Relaxed structures: IrCoCuSi

In IrCoCuSi, one Cu atom in 8 was replaced by Pd or Au. All runs used one cell of 32 atoms, in which the atoms and the lattice relaxed.

IrCoCuSi (F-43m), relaxed in r2SCAN:
{"group": "F-43m", "cell": {"a": 5.723}, "sites": [["Co", "4a", 0, 0, 0], ["Cu", "4d", 0.25, 0.25, 0.75], ["Ir", "4b", 0, 0, 0.5], ["Si", "4c", 0.25, 0.25, 0.25]]}

IrCoCuSi (F-43m), relaxed in r2SCAN+rVV10+SOC:
{"group": "F-43m", "cell": {"a": 5.708}, "sites": [["Co", "4a", 0, 0, 0], ["Cu", "4d", 0.25, 0.25, 0.75], ["Ir", "4b", 0, 0, 0.5], ["Si", "4c", 0.25, 0.25, 0.25]]}

IrCoCuSi (F-43m), relaxed in HSE06:
{"group": "F-43m", "cell": {"a": 5.717}, "sites": [["Co", "4a", 0, 0, 0], ["Cu", "4d", 0.25, 0.25, 0.75], ["Ir", "4b", 0, 0, 0.5], ["Si", "4c", 0.25, 0.25, 0.25]]}

Pd substituting for Cu in IrCoCuSi (F-43m), 1 in 8, relaxed in r2SCAN:
{"group": "F-43m", "cell": {"a": 11.496}, "sites": [["Co", "16e", 0.122, 0.122, 0.622], ["Co", "16e", 0.1256, 0.1256, 0.1256], ["Cu", "4c", 0.25, 0.25, 0.25], ["Cu", "24f", 0, 0, 0.2511], ["Ir", "16e", 0.1217, 0.1217, 0.8783], ["Ir", "16e", 0.1258, 0.1258, 0.3742], ["Pd", "4d", 0.25, 0.25, 0.75], ["Si", "4a", 0, 0, 0], ["Si", "4b", 0, 0, 0.5], ["Si", "24g", 0.0002, 0.25, 0.25]]}

Pd substituting for Cu in IrCoCuSi (F-43m), 1 in 8, relaxed in PBEsol:
{"group": "F-43m", "cell": {"a": 11.474}, "sites": [["Co", "16e", 0.1221, 0.1221, 0.6221], ["Co", "16e", 0.1256, 0.1256, 0.1256], ["Cu", "4c", 0.25, 0.25, 0.25], ["Cu", "24f", 0, 0, 0.2509], ["Ir", "16e", 0.1219, 0.1219, 0.8781], ["Ir", "16e", 0.1258, 0.1258, 0.3742], ["Pd", "4d", 0.25, 0.25, 0.75], ["Si", "4a", 0, 0, 0], ["Si", "4b", 0, 0, 0.5], ["Si", "24g", 0.0001, 0.25, 0.25]]}

Pd substituting for Cu in IrCoCuSi (F-43m), 1 in 8, relaxed in r2SCAN+rVV10+SOC:
{"group": "F-43m", "cell": {"a": 11.466}, "sites": [["Co", "16e", 0.1221, 0.1221, 0.6221], ["Co", "16e", 0.1255, 0.1255, 0.1255], ["Cu", "4c", 0.25, 0.25, 0.25], ["Cu", "24f", 0, 0, 0.251], ["Ir", "16e", 0.1218, 0.1218, 0.8782], ["Ir", "16e", 0.1258, 0.1258, 0.3742], ["Pd", "4d", 0.25, 0.25, 0.75], ["Si", "4a", 0, 0, 0], ["Si", "4b", 0, 0, 0.5], ["Si", "24g", 0.0003, 0.25, 0.25]]}

Pd substituting for Cu in IrCoCuSi (F-43m), 1 in 8, relaxed in HSE06:
{"group": "F-43m", "cell": {"a": 11.483}, "sites": [["Co", "16e", 0.1219, 0.1219, 0.6219], ["Co", "16e", 0.1254, 0.1254, 0.1254], ["Cu", "4c", 0.25, 0.25, 0.25], ["Cu", "24f", 0, 0, 0.2508], ["Ir", "16e", 0.1224, 0.1224, 0.8776], ["Ir", "16e", 0.1258, 0.1258, 0.3742], ["Pd", "4d", 0.25, 0.25, 0.75], ["Si", "4a", 0, 0, 0], ["Si", "4b", 0, 0, 0.5], ["Si", "24g", 0.0005, 0.25, 0.25]]}

Au substituting for Cu in IrCoCuSi (F-43m), 1 in 8, relaxed in r2SCAN:
{"group": "F-43m", "cell": {"a": 11.526}, "sites": [["Au", "4d", 0.25, 0.25, 0.75], ["Co", "16e", 0.1212, 0.1212, 0.6212], ["Co", "16e", 0.1261, 0.1261, 0.1261], ["Cu", "4c", 0.25, 0.25, 0.25], ["Cu", "24f", 0, 0, 0.2512], ["Ir", "16e", 0.1203, 0.1203, 0.8797], ["Ir", "16e", 0.1257, 0.1257, 0.3743], ["Si", "4a", 0, 0, 0], ["Si", "4b", 0, 0, 0.5], ["Si", "24g", 0.0029, 0.25, 0.25]]}

Au substituting for Cu in IrCoCuSi (F-43m), 1 in 8, relaxed in PBEsol:
{"group": "F-43m", "cell": {"a": 11.503}, "sites": [["Au", "4d", 0.25, 0.25, 0.75], ["Co", "16e", 0.1212, 0.1212, 0.6212], ["Co", "16e", 0.1262, 0.1262, 0.1262], ["Cu", "4c", 0.25, 0.25, 0.25], ["Cu", "24f", 0, 0, 0.2511], ["Ir", "16e", 0.1204, 0.1204, 0.8796], ["Ir", "16e", 0.1257, 0.1257, 0.3743], ["Si", "4a", 0, 0, 0], ["Si", "4b", 0, 0, 0.5], ["Si", "24g", 0.0026, 0.25, 0.25]]}

Au substituting for Cu in IrCoCuSi (F-43m), 1 in 8, relaxed in r2SCAN+rVV10+SOC:
{"group": "F-43m", "cell": {"a": 11.494}, "sites": [["Au", "4d", 0.25, 0.25, 0.75], ["Co", "16e", 0.1213, 0.1213, 0.6213], ["Co", "16e", 0.126, 0.126, 0.126], ["Cu", "4c", 0.25, 0.25, 0.25], ["Cu", "24f", 0, 0, 0.2512], ["Ir", "16e", 0.1205, 0.1205, 0.8795], ["Ir", "16e", 0.1257, 0.1257, 0.3743], ["Si", "4a", 0, 0, 0], ["Si", "4b", 0, 0, 0.5], ["Si", "24g", 0.0028, 0.25, 0.25]]}

Au substituting for Cu in IrCoCuSi (F-43m), 1 in 8, relaxed in HSE06:
{"group": "F-43m", "cell": {"a": 11.513}, "sites": [["Au", "4d", 0.25, 0.25, 0.75], ["Co", "16e", 0.121, 0.121, 0.621], ["Co", "16e", 0.1257, 0.1257, 0.1257], ["Cu", "4c", 0.25, 0.25, 0.25], ["Cu", "24f", 0, 0, 0.251], ["Ir", "16e", 0.1209, 0.1209, 0.8791], ["Ir", "16e", 0.1257, 0.1257, 0.3743], ["Si", "4a", 0, 0, 0], ["Si", "4b", 0, 0, 0.5], ["Si", "24g", 0.0031, 0.25, 0.25]]}
